Monoclinic Ge2SnTe3S from first principles

Ge2SnTe3S was derived from Ge2SnTe4 (C2/m) by replacing 25% of the Te by S in an ordered pattern.

The geometry is from PBEsol (420 eV cutoff) under symmetry constraints. Values from the hybrid HSE06, the machine-learned potential PET-OMAD-S and r2SCAN follow a separate relaxation.

Computing times, on virtual CPUs of a shared AMD EPYC server
Method | k-points | One run
PBEsol | 9×6×9 | 2.8 min on 1 CPU
r2SCAN | 9×6×9 | 2.4 min on 1 CPU
HSE06 | 9×6×9 | 91 s on 16 CPUs
PET-OMAD-S | n/a | under 1 s on 1 CPU
One run is the wall time to compute the 7-atom cell from scratch, at fixed geometry with those k-points, plus any analysis of its bands, orbitals and charges, which differs between methods.

The formation energy's elemental references include the S8 molecule. HSE06 tends to make a metal's bands too wide and its moments too large, so a GGA is often nearer to measurement. The density of states is a broadened average over interpolated bands, and can be 20% or more from the value at the Fermi level itself.

The crystal is monoclinic (Cm). Its primitive cell in extended XYZ format, in Å:
7
Lattice="0 3.9417 0 -3.2965 0 6.1985 7.9973 -1.9708 -0.1845" pbc="T T T"
Ge 3.007 0 1.624
Ge 1.575 1.971 4.279
Sn -0.085 0 0.206
S 0.846 0 2.76
Te 4.186 1.971 3.19
Te 5.716 0 0.2
Te -1.143 1.971 5.783

At 0 K, PBEsol finds no imaginary vibration at the zone centre. Its PBEsol energy of mixing from Ge2SnTe4 and Ge2SnS4 in the C2/m structure is +10 meV/atom.

Property | PBEsol | HSE06 | PET-OMAD-S | r2SCAN
Formation energy (eV/atom) | −0.141 | −0.094 | −0.132 | −0.099
Volume per atom (Å³) | 27.57 | 29.29 | 27.57 | 29.19
Bulk modulus (GPa) | 35 | n/a | 33 | 24
Density of states within 0.4 eV of E_F (states/eV per atom) | 0.37 | 0.24 | n/a | 0.33
Shear modulus (GPa) | 13 | n/a | 14 | 11
Debye temperature from elasticity (K) | 168 | n/a | 172 | 155

It has no band gap in PBEsol. It has none in HSE06 either.